Crystal record: MgCd2GeO4 (P3m1)

This crystal was derived from MgCd2ZnO4 (P3m1; itself made from ZnO by substitution) by replacing Zn by Ge.

How was it computed?
The geometry is from PBE (420 eV cutoff) under symmetry constraints. Values from the machine-learned potential MACE-MPA-0 follow a separate relaxation.

Computing times, on virtual CPUs of a shared Intel Xeon (Granite Rapids) server
Method | k-points | One run
PBE | 13×13×4 | 95 s on 1 CPU
r2SCAN | 13×13×4 | 3 min on 1 CPU
MACE-MPA-0 | n/a | under 1 s on 1 CPU
One run is the wall time to compute the 8-atom cell from scratch, at fixed geometry with those k-points, plus any analysis of its bands, orbitals and charges, which differs between methods.

A machine-learned potential finds that this structure, once disturbed, distorts and gains at least 89 meV per atom. The density of states is a broadened average over interpolated bands, and can be 20% or more from the value at the Fermi level itself.

Where are the atoms?
data_MgCd2GeO4
_symmetry_space_group_name_H-M 'P3m1'
_symmetry_Int_Tables_number 156
_cell_length_a 3.599
_cell_length_b 3.599
_cell_length_c 10.835
_cell_angle_alpha 90
_cell_angle_beta 90
_cell_angle_gamma 120
loop_
_atom_site_label
_atom_site_fract_x
_atom_site_fract_y
_atom_site_fract_z
O1 0.3333 0.6667 0.418
O2 0 0 0.2263
O3 0.3333 0.6667 0.9293
O4 0 0 0.7007
Mg1 0.3333 0.6667 0.7475
Ge1 0.3333 0.6667 0.2405
Cd1 0 0 0.0015
Cd2 0 0 0.4968

What does the calculation predict?
Method | Formation energy (eV/atom) | Volume per atom (Å³) | Density of states at E_F (states/eV per atom)
PBE | −1.322 | 15.19 | 0.11
MACE-MPA-0 | n/a | 15.03 | n/a

It has no band gap in PBE.

What is known of its stability?
At 0 K, MACE-MPA-0 finds almost no stiffness against one strain.